Relaxed structures: GeS2

The crystal structure of GeS2 was changed from I-42d to P42/nmc or pyrite. The composition was held, and the atoms and the lattice relaxed within each structure's symmetry.

GeS2 (I-42d), relaxed in PBE+D3(BJ) (GPAW):
{"group": "I-42d", "cell": {"a": 5.431, "c": 9.321}, "sites": [["Ge", "4a", 0, 0, 0], ["S", "8d", 0.2494, 0.75, 0.125]]}

GeS2 (I-42d), relaxed in RPBE+D3 (VASP):
{"group": "I-42d", "cell": {"a": 5.544, "c": 9.36}, "sites": [["Ge", "4a", 0, 0, 0], ["S", "8d", 0.2426, 0.75, 0.125]]}

GeS2 (P42/nmc), relaxed in RPBE+D3 (VASP):
{"group": "P4_2/nmc", "origin": 2, "cell": {"a": 3.519, "c": 11.236}, "sites": [["Ge", "2a", 0.25, 0.75, 0.25], ["S", "4d", 0.25, 0.25, 0.123]]}

GeS2 (Pa-3), relaxed in PBE+D3(BJ) (GPAW):
{"group": "Pa-3", "cell": {"a": 5.964}, "sites": [["Ge", "4a", 0, 0, 0], ["S", "8c", 0.1493, 0.6493, 0.8507]]}

GeS2 (Pa-3), relaxed in RPBE+D3 (VASP):
{"group": "Pa-3", "cell": {"a": 6.029}, "sites": [["Ge", "4a", 0, 0, 0], ["S", "8c", 0.1486, 0.6486, 0.8514]]}
